TaCuCoAl (P4mm)

TaCuCoAl was built from TaRuCoAl (P4mm; itself made from RuAl by substitution) by replacing Ru by Cu.

How was it computed?
Structure relaxed by PBEsol in the program VASP.

Computing times, on virtual CPUs of a shared server
Method | k-points | One run
PBEsol (VASP) | 12×12×6 | 39 s on 1 CPU
r2SCAN (VASP) | 12×12×6 | 3.1 min on 1 CPU
One run is the wall time to compute the 4-atom cell from scratch, at fixed geometry with those k-points, plus any analysis of its bands, orbitals and charges, which differs between methods.

The cell's proportions changed by 24% as it relaxed. The properties listed below are for a state with no moment on Co. The plasma energy is the unscreened one, from the bands' slopes on the Fermi surface, which was sampled on a fine grid of its own, and not on the k-mesh. It is not the plasmon's energy, which is shifted by transitions between bands. Among metals that have been measured, Drude fits to optical data mostly come within 10% of such values for simple and noble metals. They are up to about 40% lower for transition metals and their compounds, and lower still for strongly correlated ones. The mean over directions is a root mean square, and can be far from the value in any one direction: here the values in the basal plane and along c differ by a factor of up to 1.7. Spin-orbit coupling can matter with Ta: in tests on metals with 5d elements, it lowered the plasma energy by 5% typically and 17% at most. The product ρλ of resistivity and mean free path follows from the Fermi surface alone, which was sampled on a fine grid of its own, and not on the k-mesh. It assumes one mean free path λ for all electrons, and gives neither ρ nor λ by itself. The smaller it is, the less resistivity a thin film's or wire's surfaces add. As a guide to real films it is rough: among metals that have been measured, fits to resistivity against thickness match it for some, and are larger for most, at times tenfold. The mean over directions is a harmonic one, and can be far from the value in any one direction: here the values in the basal plane and along c differ by a factor of up to 3.1. Spin-orbit coupling can matter with Ta: in tests on W and Pt, it raised ρλ by 10 to 25%.

Where are the atoms?
The crystal is tetragonal (P4mm). Its primitive cell in JSON:
{"lattice_angstrom": [[2.8149, 0.0, 0.0], [0.0, 2.8149, 0.0], [0.0, 0.0, 6.5768]], "species": ["Al", "Co", "Cu", "Ta"], "fractional": [[0.0, 0.0, 0.4878], [0.5, 0.5, 0.2744], [0.5, 0.5, 0.7236], [0.0, 0.0, 0.0142]]}

What is known of its stability?
At 0 K, PBEsol finds no imaginary vibration at the zone centre.

What does the calculation predict?
Method | Formation energy (eV/atom) | Volume per atom (Å³) | Drude plasma energy (mean over directions), in eV | Resistivity times mean free path, ρλ (mean over directions), in 10⁻¹⁶ Ω m²
PBEsol | −0.266 | 13.03 | 4.57 | 11.7

It has no band gap in PBEsol, and the states at the Fermi level are mainly Co d and Ta d.